Relaxed structures: In4GaAs5

In In4GaAs5, a fraction x of the Ga atoms was replaced by Al. Every composition used one cell of 20 atoms with 2 of these sites, and the atoms and the lattice relaxed.

In4AlAs5 (Cm), relaxed in PBEsol (VASP):
{"group": "Cm", "cell": {"a": 7.333, "b": 4.272, "c": 17.525, "beta": 97.83}, "sites": [["Al", "2a", 0.4497, 0, 0.3503], ["As", "2a", 0.0026, 0, 0.0048], ["As", "2a", 0.1004, 0.5, 0.8005], ["As", "2a", 0.1992, 0, 0.5962], ["As", "2a", 0.2969, 0.5, 0.3905], ["As", "2a", 0.4037, 0, 0.2089], ["In", "2a", 0.052, 0, 0.1563], ["In", "2a", 0.1504, 0.5, 0.952], ["In", "2a", 0.2481, 0, 0.7475], ["In", "2a", 0.3469, 0.5, 0.5429]]}
